Relaxed structures: HgAs2O6

Films of HgAs2O6 with (11-20) faces were cut to different thicknesses. Each has the bulk's composition, and bare surfaces. Indices refer to the conventional cell of the ordered crystal (P-31m). The in-plane lattice was held at the bulk's, and all atoms relaxed.

The (11-20) surface of HgAs2O6 (P-31m), 5.0 Å film, relaxed in PBE (GPAW):
18
Lattice="5.1153 0 0 0 8.5888 0 0 0 17.3596" pbc="T T F"
O 4.29 2.256 6.674
O 4.29 6.333 6.674
Hg 4.202 4.294 6.807
O 2.265 0 7.227
As 3.325 1.362 7.818
O 1.87 2.583 7.781
O 1.87 6.006 7.781
As 3.325 7.227 7.818
O 4.545 0 8.083
O 0.571 4.294 9.277
As 1.791 2.933 9.542
As 1.791 5.656 9.542
O 3.245 1.711 9.578
O 3.245 6.878 9.578
O 2.85 4.294 10.132
Hg 0.913 0 10.553
O 0.825 2.039 10.686
O 0.825 6.55 10.686

The (11-20) surface of HgAs2O6 (P-31m), 7.4 Å film, relaxed in PBE (GPAW):
27
Lattice="5.1153 0 0 0 8.5888 0 0 0 19.8376" pbc="T T F"
O 2.86 2.276 6.057
O 2.86 6.313 6.057
Hg 2.709 4.294 6.292
O 3.702 0 6.928
As 2.663 1.375 7.546
As 2.663 7.214 7.546
O 1.447 0 7.802
O 1.574 2.619 8.364
O 1.574 5.97 8.364
O 3.679 1.622 9.02
O 3.679 6.967 9.02
O 3.602 4.294 9.268
Hg 0 0 9.919
As 2.558 2.93 9.919
As 2.558 5.659 9.919
O 1.513 4.294 10.57
O 1.436 1.622 10.818
O 1.436 6.967 10.818
O 3.541 2.619 11.473
O 3.541 5.97 11.473
O 3.669 0 12.036
As 2.452 1.375 12.292
As 2.452 7.214 12.292
O 1.413 0 12.91
Hg 2.407 4.294 13.546
O 2.256 2.276 13.78
O 2.256 6.313 13.78

The (11-20) surface of HgAs2O6 (P-31m), 9.9 Å film, relaxed in PBE (GPAW):
36
Lattice="5.1153 0 0 0 8.5888 0 0 0 22.3156" pbc="T T F"
O 2.968 2.277 6.065
O 2.968 6.312 6.065
Hg 2.815 4.294 6.293
O 3.802 0 6.954
As 2.746 1.373 7.549
As 2.746 7.216 7.549
O 1.53 0 7.793
O 1.617 2.604 8.341
O 1.617 5.985 8.341
O 3.744 1.65 9.029
O 3.744 6.939 9.029
O 3.598 4.294 9.309
As 2.559 2.895 9.912
As 2.559 5.693 9.912
Hg 0.07 0 9.973
O 1.472 4.294 10.493
O 1.55 1.603 10.824
O 1.55 6.986 10.824
O 3.566 2.692 11.492
O 3.566 5.897 11.492
O 3.643 0 11.823
Hg 5.046 4.294 12.342
As 2.556 1.399 12.404
As 2.556 7.19 12.404
O 1.517 0 13.007
O 1.372 2.645 13.287
O 1.372 5.944 13.287
O 3.498 1.69 13.975
O 3.498 6.899 13.975
O 3.585 4.294 14.522
As 2.369 2.922 14.767
As 2.369 5.667 14.767
O 1.313 4.294 15.361
Hg 2.301 0 16.023
O 2.148 2.017 16.251
O 2.148 6.572 16.251
